Relaxed structures: Cd5ZnS5Se

In Cd5ZnS5Se, one Cd atom in 20 (site 2 of 5) was replaced by Cu or In. All runs used one cell of 48 atoms, in which the atoms and the lattice relaxed.

Cd5ZnS5Se (P3m1), relaxed in r2SCAN:
{"group": "P3m1", "cell": {"a": 4.123, "c": 20.345}, "sites": [["Cd", "1a", 0, 0, 0.1635], ["Cd", "1a", 0, 0, 0.4993], ["Cd", "1c", "2/3", "1/3", 0.3314], ["Cd", "1c", "2/3", "1/3", 0.6668], ["Cd", "1c", "2/3", "1/3", 0.9954], ["S", "1a", 0, 0, 0.0386], ["S", "1a", 0, 0, 0.3744], ["S", "1c", "2/3", "1/3", 0.2065], ["S", "1c", "2/3", "1/3", 0.5423], ["S", "1c", "2/3", "1/3", 0.87], ["Se", "1a", 0, 0, 0.7185], ["Zn", "1a", 0, 0, 0.8391]]}

Cu substituting for Cd (site 2 of 5) in Cd5ZnS5Se (P3m1), 1 in 20, spin-polarized, relaxed in r2SCAN:
{"group": "P3m1", "cell": {"a": 8.185, "c": 20.317}, "sites": [["Cd", "1a", 0, 0, 0.8368], ["Cd", "1b", "1/3", "2/3", 0.0054], ["Cd", "1b", "1/3", "2/3", 0.3329], ["Cd", "1b", "1/3", "2/3", 0.667], ["Cd", "3d", 0.3254, 0.1627, 0.666], ["Cd", "3d", 0.3286, 0.1643, 0.3385], ["Cd", "3d", 0.3345, 0.1673, 0.0047], ["Cd", "3d", 0.5004, 0.0007, 0.835], ["Cd", "3d", 0.5014, 0.0027, 0.4999], ["Cu", "1a", 0, 0, 0.5009], ["S", "1a", 0, 0, 0.6152], ["S", "1a", 0, 0, 0.9615], ["S", "1b", "1/3", "2/3", 0.1312], ["S", "1b", "1/3", "2/3", 0.4568], ["S", "1b", "1/3", "2/3", 0.7921], ["S", "3d", 0.0004, 0.5002, 0.9604], ["S", "3d", 0.3095, 0.1547, 0.4618], ["S", "3d", 0.3318, 0.1659, 0.7913], ["S", "3d", 0.3338, 0.1669, 0.1303], ["S", "3d", 0.5005, 0.0011, 0.6246], ["Se", "1a", 0, 0, 0.2811], ["Se", "3d", 0.5023, 0.0046, 0.2834], ["Zn", "1a", 0, 0, 0.1604], ["Zn", "3d", 0.5005, 0.0009, 0.1623]]}

Cu substituting for Cd (site 2 of 5) in Cd5ZnS5Se (P3m1), 1 in 20, spin-polarized, relaxed in PBE:
{"group": "P3m1", "cell": {"a": 8.261, "c": 20.477}, "sites": [["Cd", "1a", 0, 0, 0.8363], ["Cd", "1b", "1/3", "2/3", 0.0047], ["Cd", "1b", "1/3", "2/3", 0.3333], ["Cd", "1b", "1/3", "2/3", 0.6669], ["Cd", "3d", 0.3252, 0.1626, 0.6658], ["Cd", "3d", 0.3289, 0.1645, 0.339], ["Cd", "3d", 0.3343, 0.1672, 0.0042], ["Cd", "3d", 0.5003, 0.0006, 0.8347], ["Cd", "3d", 0.5014, 0.0029, 0.5], ["Cu", "1a", 0, 0, 0.5007], ["S", "1a", 0, 0, 0.6153], ["S", "1a", 0, 0, 0.9613], ["S", "1b", "1/3", "2/3", 0.1308], ["S", "1b", "1/3", "2/3", 0.4572], ["S", "1b", "1/3", "2/3", 0.7921], ["S", "3d", 0.0003, 0.5002, 0.9603], ["S", "3d", 0.3097, 0.1549, 0.4622], ["S", "3d", 0.332, 0.166, 0.7914], ["S", "3d", 0.3337, 0.1669, 0.13], ["S", "3d", 0.5005, 0.001, 0.6248], ["Se", "1a", 0, 0, 0.2817], ["Se", "3d", 0.5022, 0.0044, 0.2838], ["Zn", "1a", 0, 0, 0.1605], ["Zn", "3d", 0.5004, 0.0008, 0.1621]]}

In substituting for Cd (site 2 of 5) in Cd5ZnS5Se (P3m1), 1 in 20, spin-polarized, relaxed in r2SCAN:
{"group": "P3m1", "cell": {"a": 8.258, "c": 20.429}, "sites": [["Cd", "1a", 0, 0, 0.8371], ["Cd", "1b", "1/3", "2/3", 0.0044], ["Cd", "1b", "1/3", "2/3", 0.3331], ["Cd", "1b", "1/3", "2/3", 0.6701], ["Cd", "3d", 0.0001, 0.5001, 0.8375], ["Cd", "3d", 0.0019, 0.5009, 0.5019], ["Cd", "3d", 0.333, 0.1665, 0.0047], ["Cd", "3d", 0.3351, 0.1675, 0.3308], ["Cd", "3d", 0.3358, 0.1679, 0.6703], ["In", "1a", 0, 0, 0.5003], ["S", "1a", 0, 0, 0.6267], ["S", "1a", 0, 0, 0.9615], ["S", "1b", "1/3", "2/3", 0.1294], ["S", "1b", "1/3", "2/3", 0.4576], ["S", "1b", "1/3", "2/3", 0.7942], ["S", "3d", 0.0002, 0.5001, 0.626], ["S", "3d", 0.3332, 0.1666, 0.1298], ["S", "3d", 0.3336, 0.1668, 0.7943], ["S", "3d", 0.3362, 0.1681, 0.4565], ["S", "3d", 0.5001, 0.0002, 0.9618], ["Se", "1a", 0, 0, 0.2811], ["Se", "3d", 0.0017, 0.5009, 0.2804], ["Zn", "1a", 0, 0, 0.1602], ["Zn", "3d", 0.0004, 0.5002, 0.1596]]}

In substituting for Cd (site 2 of 5) in Cd5ZnS5Se (P3m1), 1 in 20, spin-polarized, relaxed in PBE:
{"group": "P3m1", "cell": {"a": 8.34, "c": 20.584}, "sites": [["Cd", "1a", 0, 0, 0.8369], ["Cd", "1b", "1/3", "2/3", 0.004], ["Cd", "1b", "1/3", "2/3", 0.3331], ["Cd", "1b", "1/3", "2/3", 0.6702], ["Cd", "3d", 0.0025, 0.5013, 0.5021], ["Cd", "3d", 0.3332, 0.1666, 0.0042], ["Cd", "3d", 0.3346, 0.1673, 0.3311], ["Cd", "3d", 0.3359, 0.1679, 0.6701], ["Cd", "3d", 0.5, 0, 0.8371], ["In", "1a", 0, 0, 0.5002], ["S", "1a", 0, 0, 0.6262], ["S", "1a", 0, 0, 0.9614], ["S", "1b", "1/3", "2/3", 0.1291], ["S", "1b", "1/3", "2/3", 0.4579], ["S", "1b", "1/3", "2/3", 0.7943], ["S", "3d", 0.0005, 0.5002, 0.6263], ["S", "3d", 0.3333, 0.1666, 0.1294], ["S", "3d", 0.3334, 0.1667, 0.7941], ["S", "3d", 0.3358, 0.1679, 0.4571], ["S", "3d", 0.5001, 0.0002, 0.9616], ["Se", "1a", 0, 0, 0.2814], ["Se", "3d", 0.0014, 0.5007, 0.281], ["Zn", "1a", 0, 0, 0.1598], ["Zn", "3d", 0.0004, 0.5002, 0.1596]]}
